Relaxed structures: HfTaSi

One point defect at a time was put into HfTaSi: Si vacancy; Hf vacancy; Ta-on-Hf antisite. The perfect cell has 24 atoms. Its lattice was held, and the atoms relaxed.

A neutral Si vacancy in HfTaSi (Pnma), 24-atom cell, relaxed in PBEsol (VASP):
23
Lattice="0 -7.1427 0 6.9146 -3.5713 0 0 3.5713 8.3626" pbc="T T T"
Ta 6.019 -8.006 0.501
Ta 6.019 -4.494 0.501
Si 1.709 -4.442 1.18
Si 1.709 -0.915 1.18
Hf 3.743 -6.25 1.398
Hf 3.767 -2.679 1.374
Hf 0.233 0.893 2.717
Hf 0.305 -2.679 2.803
Si 5.108 -8.015 3
Si 5.108 -4.485 3
Ta 2.488 -4.552 3.735
Ta 2.488 -0.805 3.735
Ta 4.371 -6.25 4.742
Ta 4.344 -2.679 4.665
Si 1.756 -2.679 5.382
Hf 6.603 -8.029 5.54
Hf 6.603 -4.471 5.54
Hf 3.21 -4.432 7.002
Hf 3.21 -0.925 7.002
Si 5.266 -2.679 7.146
Si 5.226 -6.25 7.223
Ta 0.949 -2.679 7.847
Ta 0.983 0.893 7.778

A neutral Hf vacancy in HfTaSi (Pnma), 24-atom cell, relaxed in PBEsol (VASP):
23
Lattice="0 -7.1427 0 6.9146 -3.5713 0 0 3.5713 8.3626" pbc="T T T"
Ta 6.011 -8.044 0.525
Ta 6.011 -4.456 0.525
Si 1.727 -4.487 1.156
Si 1.727 -0.87 1.156
Hf 3.808 -6.25 1.401
Hf 3.76 -2.679 1.38
Hf 0.288 -2.679 2.762
Si 5.195 -8.081 3.02
Si 5.195 -4.418 3.02
Ta 2.485 -4.536 3.654
Ta 2.485 -0.821 3.654
Ta 4.352 -6.25 4.663
Ta 4.315 -2.679 4.684
Si 1.72 -2.679 5.31
Si 1.772 0.893 5.427
Hf 6.605 -8.047 5.602
Hf 6.605 -4.452 5.602
Hf 3.171 -4.453 6.979
Hf 3.171 -0.904 6.979
Si 5.209 -6.25 7.199
Si 5.217 -2.679 7.183
Ta 0.928 -2.679 7.816
Ta 0.919 0.893 7.87

A neutral Ta-on-Hf antisite in HfTaSi (Pnma), 24-atom cell, relaxed in PBEsol (VASP):
24
Lattice="0 -7.1427 0 6.9146 -3.5713 0 0 3.5713 8.3626" pbc="T T T"
Ta 5.991 -8.05 0.517
Ta 5.991 -4.45 0.517
Si 1.687 -4.485 1.187
Si 1.687 -0.872 1.187
Hf 3.767 -6.25 1.405
Hf 3.735 -2.679 1.41
Hf 0.292 -2.679 2.779
Ta 0.306 0.893 2.765
Si 5.179 -8.056 3.01
Si 5.179 -4.443 3.01
Ta 2.516 -4.486 3.665
Ta 2.516 -0.871 3.665
Ta 4.386 -6.25 4.683
Ta 4.381 -2.679 4.692
Si 1.76 -2.679 5.35
Si 1.754 0.893 5.365
Hf 6.623 -8.039 5.569
Hf 6.623 -4.46 5.569
Hf 3.161 -4.46 6.963
Hf 3.161 -0.897 6.963
Si 5.215 -6.25 7.177
Si 5.223 -2.679 7.186
Ta 0.923 -2.679 7.851
Ta 0.92 0.893 7.866
